Relaxed structures: Ta5C2N3

One point defect at a time was put into Ta5C2N3: N vacancy (site 2 of 2); Ta vacancy (next to 3 C and 3 N); N interstitial. The perfect cell has 40 atoms. Its lattice was held, and the atoms relaxed.

Ta5C2N3 (P-6m2), relaxed in r2SCAN (VASP):
{"group": "P-6m2", "cell": {"a": 2.984, "c": 14.382}, "sites": [["C", "2h", "1/3", "2/3", 0.1024], ["N", "1d", "1/3", "2/3", 0.5], ["N", "2h", "1/3", "2/3", 0.303], ["Ta", "1e", "2/3", "1/3", 0], ["Ta", "2i", "2/3", "1/3", 0.1985], ["Ta", "2i", "2/3", "1/3", 0.4001]]}

Ta5C2N3 (P-6m2), relaxed in PBEsol (VASP):
{"group": "P-6m2", "cell": {"a": 2.967, "c": 14.312}, "sites": [["C", "2h", "1/3", "2/3", 0.1024], ["N", "1d", "1/3", "2/3", 0.5], ["N", "2h", "1/3", "2/3", 0.3031], ["Ta", "1e", "2/3", "1/3", 0], ["Ta", "2i", "2/3", "1/3", 0.199], ["Ta", "2i", "2/3", "1/3", 0.4002]]}

A neutral N vacancy (site 2 of 2) in Ta5C2N3 (P-6m2), 40-atom cell, relaxed in r2SCAN (VASP):
{"group": "P-6m2", "cell": {"a": 5.968, "c": 14.382}, "sites": [["C", "2g", 0, 0, 0.1021], ["C", "6n", 0.0001, 0.5, 0.1024], ["N", "2g", 0, 0, 0.3034], ["N", "3k", 0.0021, 0.501, 0.5], ["N", "6n", 0.0005, 0.5002, 0.3032], ["Ta", "1e", "2/3", "1/3", 0], ["Ta", "2i", "2/3", "1/3", 0.1978], ["Ta", "2i", "2/3", "1/3", 0.4005], ["Ta", "3j", 0.1668, 0.3337, 0], ["Ta", "6n", 0.1663, 0.3327, 0.1984], ["Ta", "6n", 0.1682, 0.3363, 0.3989]]}

A neutral N vacancy (site 2 of 2) in Ta5C2N3 (P-6m2), 40-atom cell, relaxed in PBEsol (VASP):
{"group": "P-6m2", "cell": {"a": 5.933, "c": 14.312}, "sites": [["C", "2g", 0, 0, 0.1021], ["C", "6n", 0.0001, 0.5001, 0.1024], ["N", "2g", 0, 0, 0.3035], ["N", "3k", 0.0019, 0.501, 0.5], ["N", "6n", 0.0008, 0.5004, 0.303], ["Ta", "1e", "2/3", "1/3", 0], ["Ta", "2i", "2/3", "1/3", 0.1983], ["Ta", "2i", "2/3", "1/3", 0.4005], ["Ta", "3j", 0.1668, 0.3337, 0], ["Ta", "6n", 0.1663, 0.3327, 0.199], ["Ta", "6n", 0.1679, 0.3359, 0.3992]]}

A neutral Ta vacancy (next to 3 C and 3 N) in Ta5C2N3 (P-6m2), 40-atom cell, relaxed in r2SCAN (VASP):
{"group": "P3m1", "cell": {"a": 5.968, "c": 14.382}, "sites": [["C", "1c", "2/3", "1/3", 0.1071], ["C", "1c", "2/3", "1/3", 0.8955], ["C", "3d", 0.1544, 0.3087, 0.0994], ["C", "3d", 0.1673, 0.3347, 0.9001], ["N", "1c", "2/3", "1/3", 0.3003], ["N", "1c", "2/3", "1/3", 0.5003], ["N", "1c", "2/3", "1/3", 0.6975], ["N", "3d", 0.1567, 0.3134, 0.3043], ["N", "3d", 0.1671, 0.3342, 0.4981], ["N", "3d", 0.1674, 0.3348, 0.6972], ["Ta", "1b", "1/3", "2/3", 0.0133], ["Ta", "1b", "1/3", "2/3", 0.3906], ["Ta", "1b", "1/3", "2/3", 0.5983], ["Ta", "1b", "1/3", "2/3", 0.8047], ["Ta", "3d", 0.3179, 0.159, 0.1981], ["Ta", "3d", 0.3324, 0.1662, 0.802], ["Ta", "3d", 0.333, 0.1665, 0.399], ["Ta", "3d", 0.3334, 0.1667, 0.5994], ["Ta", "3d", 0.3362, 0.1681, 0.0003]]}

A neutral Ta vacancy (next to 3 C and 3 N) in Ta5C2N3 (P-6m2), 40-atom cell, relaxed in PBEsol (VASP):
{"group": "P3m1", "cell": {"a": 5.933, "c": 14.312}, "sites": [["C", "1b", "1/3", "2/3", 0.1065], ["C", "1b", "1/3", "2/3", 0.8957], ["C", "3d", 0.3312, 0.1656, 0.9], ["C", "3d", 0.3585, 0.1792, 0.0998], ["N", "1b", "1/3", "2/3", 0.3008], ["N", "1b", "1/3", "2/3", 0.5006], ["N", "1b", "1/3", "2/3", 0.6975], ["N", "3d", 0.3318, 0.1659, 0.697], ["N", "3d", 0.3322, 0.1661, 0.4983], ["N", "3d", 0.353, 0.1765, 0.3046], ["Ta", "1a", 0, 0, 0.0118], ["Ta", "1a", 0, 0, 0.391], ["Ta", "1a", 0, 0, 0.5982], ["Ta", "1a", 0, 0, 0.8037], ["Ta", "3d", 0, 0.5, 0.5993], ["Ta", "3d", 0.0025, 0.5012, 0.0003], ["Ta", "3d", 0.5003, 0.0005, 0.3992], ["Ta", "3d", 0.5003, 0.0007, 0.8014], ["Ta", "3d", 0.5068, 0.0136, 0.1986]]}

A neutral N interstitial in Ta5C2N3 (P-6m2), 40-atom cell, relaxed in r2SCAN (VASP):
41
Lattice="5.968 0 0 -2.984 5.1685 0 0 0 14.3822" pbc="T T T"
Ta -1.412 2.534 0.012
Ta -2.904 5.109 0.041
Ta 0.072 5.105 0.012
Ta 1.467 2.586 0.098
C 4.53 0.817 1.446
C 1.552 0.822 1.469
C 0.034 3.413 1.479
C 3.037 3.394 1.469
Ta -1.448 2.537 2.861
Ta 1.545 2.541 2.88
Ta -2.928 5.123 2.862
Ta 0.052 5.135 2.861
N 4.526 0.82 4.346
N 0.051 3.403 4.35
N 1.545 0.816 4.35
N 3.039 3.403 4.35
Ta -1.439 2.541 5.739
Ta 1.544 2.542 5.74
Ta -2.93 5.125 5.738
Ta 0.053 5.125 5.739
N 1.546 0.815 7.171
N 4.528 0.818 7.175
N 0.05 3.404 7.173
N 3.04 3.402 7.171
Ta -1.443 2.539 8.597
Ta 1.545 2.541 8.585
Ta -2.927 5.123 8.595
Ta 0.053 5.129 8.597
N 1.547 0.82 9.998
N 4.542 0.81 10.02
N 0.037 3.412 10.003
N 3.037 3.4 9.998
Ta 1.459 2.59 11.416
Ta -1.403 2.527 11.482
Ta -2.895 5.104 11.455
Ta 0.083 5.1 11.482
N 4.707 0.715 12.887
C 1.583 0.855 12.897
C 2.795 1.819 12.938
C 0.057 3.4 12.885
C 3.024 3.351 12.897

A neutral N interstitial in Ta5C2N3 (P-6m2), 40-atom cell, relaxed in PBEsol (VASP):
41
Lattice="5.9335 0 0 -2.9667 5.1386 0 0 0 14.3125" pbc="T T T"
Ta -1.408 2.516 0.01
Ta -2.886 5.079 0.035
Ta 0.073 5.081 0.01
Ta 1.465 2.567 0.089
C 4.506 0.812 1.441
C 1.544 0.817 1.461
C 0.034 3.393 1.471
C 3.02 3.373 1.461
Ta -1.437 2.523 2.854
Ta 1.535 2.526 2.87
Ta -2.91 5.093 2.853
Ta 0.052 5.103 2.854
N 1.536 0.811 4.329
N 4.5 0.815 4.324
N 0.051 3.384 4.327
N 3.021 3.384 4.329
Ta -1.431 2.526 5.712
Ta 1.534 2.527 5.713
Ta -2.913 5.095 5.712
Ta 0.053 5.095 5.712
N 1.537 0.811 7.135
N 4.502 0.814 7.139
N 0.05 3.384 7.137
N 3.022 3.383 7.135
Ta 1.535 2.527 8.544
Ta -1.435 2.525 8.554
Ta -2.911 5.094 8.553
Ta 0.052 5.099 8.554
N 1.537 0.815 9.949
N 3.019 3.381 9.949
N 4.515 0.806 9.968
N 0.034 3.393 9.955
Ta -1.401 2.512 11.421
Ta 1.457 2.572 11.361
Ta -2.879 5.075 11.399
Ta 0.08 5.076 11.421
N 4.677 0.713 12.83
C 1.566 0.849 12.837
C 3.003 3.338 12.837
C 0.052 3.383 12.826
C 2.798 1.798 12.873
